Cubic LaGd3Pt4Bi4 from first principles

LaGd3Pt4Bi4 was built from GdPtBi (F-43m) by replacing 25% of the Gd by La in an ordered pattern.

The geometry is from PBE (420 eV cutoff) under symmetry constraints. Values from the machine-learned potential SevenNet-0+D3(BJ) follow a separate relaxation.

Computing times, on virtual CPUs of a shared Intel Xeon (Granite Rapids) server
Method | k-points | One run
PBE | 4×4×4 | 2.2 min on 2 CPUs
r2SCAN | 4×4×4 | 75 s on 6 CPUs
SevenNet-0+D3(BJ) | n/a | under 1 s on 1 CPU
One run is the wall time to compute the 12-atom cell from scratch, at fixed geometry with those k-points, plus any analysis of its bands, orbitals and charges, which differs between methods.

PBE: Without U the 4f levels lie too near the Fermi level. Bulk LaGd3Pt4Bi4 was computed with parallel spins. At its relaxed geometry under PBE, the lower of two antiparallel starts ends within 15 meV per magnetic atom, so the true order is left open.

The crystal is cubic (P-43m). Its primitive cell in extended XYZ format, in Å:
12
Lattice="-6.8392 0 0 0 0 6.8392 0 6.8392 0" pbc="T T T"
La -3.42 3.42 3.42
Gd -3.42 0 0
Gd 0 0 3.42
Gd 0 3.42 0
Pt -1.681 5.158 5.158
Pt -1.681 1.681 1.681
Pt -5.158 1.681 5.158
Pt -5.158 5.158 1.681
Bi 0 0 0
Bi 0 3.42 3.42
Bi -3.42 3.42 0
Bi -3.42 0 3.42

At 0 K, PBE finds no imaginary vibration at the zone centre. Its PBE energy of mixing from GdPtBi and LaPtBi in the F-43m structure is +5 meV/atom.

Property | PBE | SevenNet-0+D3(BJ)
Formation energy (eV/atom) | −1.019 | −1.021
Spin moment per atom (μB) | 1.75 | n/a
Volume per atom (Å³) | 26.66 | 25.55
Bulk modulus (GPa) | n/a | 90

It has no band gap in PBE.